Sn4SiGe3N8 (P1)

This crystal was derived from ZnGeN2 (P21/c) by replacing 25% of the Ge by Si in an ordered pattern, then replacing Zn by Sn.

We optimised the atoms and lattice with plane-wave PBE in our DFT code. We then ran the hybrid B3LYP (our DFT code) on the result. For comparison we relaxed it with the machine-learned potential MACE-MPA-0.

Computing times, on virtual CPUs of a shared Intel Xeon (Granite Rapids) server
Method | k-points | One run
PBE (our DFT code) | 5×4×5 | 2.9 min on 2 CPUs
mBJ (VASP) | 5×4×5 | not given
B3LYP (our DFT code) | 3×3×3 | 3.3 min on 6 CPUs
MACE-MPA-0 | n/a | under 1 s on 1 CPU
One run is the wall time to compute the 16-atom cell from scratch, at fixed geometry with those k-points, plus any analysis of its bands, orbitals and charges, which differs between methods.

An atom moved by 1.1 Å as the cell relaxed, so its bonds may not be those that it was built with. The cell's proportions changed by 56% as it relaxed. The B3LYP k-mesh misses a band edge, which was reached by a step of 0.09 eV along the PBE bands.

The crystal is triclinic, P1 (No. 1), with a = 5.471 Å, b = 6.384 Å, c = 7.986 Å, α = 89.8°, β = 75.0°, γ = 89.9°. Its sites are N (0.989, 0.882, 0.860), (0.524, 0.374, 0.127), (0.016, 0.119, 0.140), (0.492, 0.610, 0.859), (0.960, 0.359, 0.817), (0.519, 0.851, 0.191), (0.020, 0.640, 0.191), (0.484, 0.161, 0.815); Sn (0.713, 0.896, 0.693), (0.782, 0.382, 0.307), (0.289, 0.112, 0.306), (0.212, 0.610, 0.692); Si (0.634, 0.364, 0.892); Ge (0.864, 0.858, 0.110), (0.364, 0.635, 0.108), (0.137, 0.147, 0.890).

At 0 K, MACE-MPA-0 finds no imaginary vibration in a supercell of 64 atoms.

Method | Band gap (eV) | Formation energy (eV/atom) | Volume per atom (Å³) | Bulk modulus (GPa)
PBE | 1.28 | −0.020 | 16.84 | n/a
B3LYP | 2.49 | n/a | n/a | n/a
MACE-MPA-0 | n/a | −0.090 | 16.52 | 38

In PBE the gap is indirect; the valence edge is mainly N p, Sn s and Sn p.